SnZnSe2 (P3m1)

SnZnSe2 was derived from MnZnSe2 (P3m1) by replacing Mn by Sn.

Structure relaxed by PBEsol in the program VASP. Also run on that structure: revPBE (GPAW). Relaxed separately: the machine-learned potential PET-OMat-S.

Computing times, on virtual CPUs of a shared server
Method | k-points | One run
PBEsol (VASP) | 11×11×6 | not given
revPBE (GPAW) | 11×11×6 | 4.1 min on 2 CPUs
PET-OMat-S | n/a | under 1 s on 1 CPU
One run is the wall time to compute the 4-atom cell from scratch, at fixed geometry with those k-points, plus any analysis of its bands, orbitals and charges, which differs between methods.

The cell's proportions changed by 28% as it relaxed. A machine-learned potential finds that this structure, once disturbed, distorts and gains at least 50 meV per atom. In PBEsol, the valence edge lies off the points of symmetry and was only roughly located, which at times puts the hole mass 10% or more off.

Band gap (eV): PBEsol gives 0.32, revPBE gives 0.44
Formation energy (eV/atom): PBEsol gives −0.389, PET-OMat-S gives −0.452
Volume per atom (Å³): PBEsol gives 28.59, PET-OMat-S gives 30.62
Harmonic-mean electron mass (m_e): PBEsol gives 0.378
Harmonic-mean hole mass (m_e): PBEsol gives 0.37

In PBEsol the gap is indirect; the valence edge is mainly Se p; the conduction edge is mainly Sn p and Se p.

At 0 K, PET-OMat-S finds it unstable against strain.

The crystal is trigonal (P3m1). Its primitive cell in POSCAR format:
SnZnSe2
1.0
0 -3.44 1.9861
0 3.44 1.9861
-8.3705 0 0
Sn Zn Se
1 1 2
Direct
0.3333 0.6667 0.4975
0.6667 0.3333 0.9929
0.3333 0.6667 0.0755
0.6667 0.3333 0.6821

Zn has 4 Se at 2.40 to 2.60 Å; Sn has 3 Se at 2.77 Å.